Relaxed structures: ScAgAs2

The outermost plane of Ag on both faces of a (101) film of ScAgAs2 was replaced by Li, Pd or Cd. The film has 24 atoms in its cell. They relaxed, at the in-plane lattice that an earlier step gave it.

A (101) film of ScAgAs2, about 11 Å thick (on the ordered crystal's own axes), relaxed in PBEsol:
24
Lattice="10.44 0 0 0 3.8472 0 0 0 23.5287" pbc="T T F"
Sc 1.812 0 6.99
Ag 9.027 0 7.263
As 3.849 1.924 7.425
As 0.267 1.924 7.862
As 6.497 0 8.196
Ag 8.124 1.924 8.977
As 3.149 0 9.182
Sc 5.113 1.924 9.962
Sc 0.335 0 10.116
Ag 7.533 0 10.807
As 2.369 1.924 10.92
As 9.361 1.924 11.505
As 5.143 0 12.023
As 1.696 0 12.608
Ag 6.971 1.924 12.721
Sc 3.729 1.924 13.412
Sc 9.391 0 13.567
As 0.915 1.924 14.346
Ag 6.38 0 14.551
As 8.007 1.924 15.333
As 3.797 0 15.667
As 0.215 0 16.104
Ag 5.477 1.924 16.266
Sc 2.252 1.924 16.539

A (101) film of ScAgAs2, about 11 Å thick (on the ordered crystal's own axes), relaxed in r2SCAN:
24
Lattice="10.44 0 0 0 3.8472 0 0 0 23.5287" pbc="T T F"
Sc 1.73 0 6.93
Ag 8.897 0 7.102
As 3.773 1.924 7.333
As 0.164 1.924 7.772
As 6.45 0 8.164
Ag 8.096 1.924 8.93
As 3.092 0 9.115
Sc 5.065 1.924 9.894
Sc 0.315 0 10.125
Ag 7.532 0 10.788
As 2.351 1.924 10.903
As 9.351 1.924 11.517
As 5.153 0 12.011
As 1.713 0 12.626
Ag 6.972 1.924 12.741
Sc 3.749 1.924 13.404
Sc 9.44 0 13.635
As 0.972 1.924 14.414
Ag 6.408 0 14.599
As 8.055 1.924 15.364
As 3.901 0 15.757
As 0.291 0 16.195
Ag 5.608 1.924 16.427
Sc 2.334 1.924 16.599

A (101) film of ScAgAs2, about 11 Å thick (on the ordered crystal's own axes), with Li for the outermost Ag, relaxed in PBEsol:
24
Lattice="10.44 0 0 0 3.8472 0 0 0 22.5515" pbc="T T F"
Sc 1.721 0 6.561
Li 8.858 0 6.671
As 3.779 1.924 6.96
As 0.11 1.924 7.339
As 6.491 0 7.795
Ag 8.163 1.924 8.398
As 3.127 0 8.701
Sc 5.117 1.924 9.467
Sc 0.304 0 9.628
Ag 7.571 0 10.304
As 2.359 1.924 10.445
As 9.346 1.924 11.025
As 5.158 0 11.526
As 1.706 0 12.106
Ag 6.933 1.924 12.247
Sc 3.761 1.924 12.923
Sc 9.388 0 13.084
As 0.937 1.924 13.851
Ag 6.341 0 14.154
As 8.013 1.924 14.756
As 3.955 0 15.212
As 0.286 0 15.592
Li 5.647 1.924 15.88
Sc 2.343 1.924 15.99

A (101) film of ScAgAs2, about 11 Å thick (on the ordered crystal's own axes), with Li for the outermost Ag, relaxed in r2SCAN:
24
Lattice="10.44 0 0 0 3.8472 0 0 0 22.5515" pbc="T T F"
Sc 1.639 0 6.484
Li 8.77 0 6.578
As 3.708 1.924 6.872
As 0.016 1.924 7.223
As 6.468 0 7.752
Ag 8.121 1.924 8.371
As 3.064 0 8.618
Sc 5.066 1.924 9.398
Sc 0.278 0 9.637
Ag 7.561 0 10.287
As 2.338 1.924 10.432
As 9.342 1.924 11.043
As 5.162 0 11.508
As 1.727 0 12.119
Ag 6.944 1.924 12.264
Sc 3.787 1.924 12.914
Sc 9.438 0 13.153
As 1 1.924 13.934
Ag 6.383 0 14.18
As 8.037 1.924 14.8
As 4.049 0 15.329
As 0.357 0 15.68
Li 5.734 1.924 15.974
Sc 2.425 1.924 16.067

A (101) film of ScAgAs2, about 11 Å thick (on the ordered crystal's own axes), with Pd for the outermost Ag, relaxed in PBEsol:
24
Lattice="10.44 0 0 0 3.8472 0 0 0 22.5515" pbc="T T F"
Sc 1.867 0 6.431
As 3.871 1.924 6.889
Pd 9.255 0 7.099
As 0.273 1.924 7.192
As 6.671 0 7.633
Ag 8.111 1.924 8.542
As 3.167 0 8.669
Sc 5.078 1.924 9.497
Sc 0.34 0 9.608
Ag 7.481 0 10.319
As 2.359 1.924 10.413
As 9.391 1.924 11.028
As 5.113 0 11.523
As 1.706 0 12.138
Ag 7.023 1.924 12.233
Sc 3.725 1.924 12.943
Sc 9.427 0 13.055
As 0.898 1.924 13.883
Ag 6.393 0 14.009
As 7.833 1.924 14.918
As 3.791 0 15.359
Pd 5.249 1.924 15.453
As 0.193 0 15.663
Sc 2.197 1.924 16.12

A (101) film of ScAgAs2, about 11 Å thick (on the ordered crystal's own axes), with Pd for the outermost Ag, relaxed in r2SCAN:
24
Lattice="10.44 0 0 0 3.8472 0 0 0 22.5515" pbc="T T F"
Sc 1.838 0 6.362
As 3.825 1.924 6.793
Pd 9.199 0 7.03
As 0.214 1.924 7.078
As 6.63 0 7.579
Ag 8.066 1.924 8.501
As 3.125 0 8.619
Sc 5.03 1.924 9.45
Sc 0.332 0 9.611
Ag 7.475 0 10.302
As 2.349 1.924 10.388
As 9.379 1.924 11.024
As 5.125 0 11.528
As 1.715 0 12.164
Ag 7.029 1.924 12.249
Sc 3.732 1.924 12.94
Sc 9.474 0 13.101
As 0.94 1.924 13.932
Ag 6.439 0 14.05
As 7.875 1.924 14.972
As 3.85 0 15.473
Pd 5.305 1.924 15.521
As 0.239 0 15.758
Sc 2.226 1.924 16.19

A (101) film of ScAgAs2, about 11 Å thick (on the ordered crystal's own axes), with Cd for the outermost Ag, relaxed in PBEsol:
24
Lattice="10.44 0 0 0 3.8472 0 0 0 22.5515" pbc="T T F"
Sc 1.881 0 6.424
Cd 8.899 0 6.656
As 3.807 1.924 6.803
As 0.264 1.924 7.329
As 6.477 0 7.712
Ag 8.21 1.924 8.559
As 3.115 0 8.692
Sc 5.11 1.924 9.374
Sc 0.349 0 9.7
Ag 7.547 0 10.333
As 2.381 1.924 10.369
As 9.378 1.924 11.099
As 5.126 0 11.452
As 1.683 0 12.183
Ag 6.957 1.924 12.219
Sc 3.715 1.924 12.852
Sc 9.395 0 13.177
As 0.949 1.924 13.86
Ag 6.295 0 13.993
As 8.027 1.924 14.839
As 3.8 0 15.223
As 0.257 0 15.749
Cd 5.605 1.924 15.895
Sc 2.184 1.924 16.128

A (101) film of ScAgAs2, about 11 Å thick (on the ordered crystal's own axes), with Cd for the outermost Ag, relaxed in r2SCAN:
24
Lattice="10.44 0 0 0 3.8472 0 0 0 22.5515" pbc="T T F"
Sc 1.822 0 6.335
Cd 8.785 0 6.51
As 3.75 1.924 6.671
As 0.135 1.924 7.121
As 6.466 0 7.695
Ag 8.237 1.924 8.544
As 3.047 0 8.618
Sc 5.06 1.924 9.265
Sc 0.332 0 9.748
Ag 7.541 0 10.316
As 2.362 1.924 10.321
As 9.372 1.924 11.129
As 5.132 0 11.423
As 1.702 0 12.231
Ag 6.963 1.924 12.235
Sc 3.732 1.924 12.803
Sc 9.445 0 13.287
As 1.017 1.924 13.933
Ag 6.268 0 14.007
As 8.038 1.924 14.856
As 3.929 0 15.431
As 0.314 0 15.88
Cd 5.719 1.924 16.042
Sc 2.242 1.924 16.216
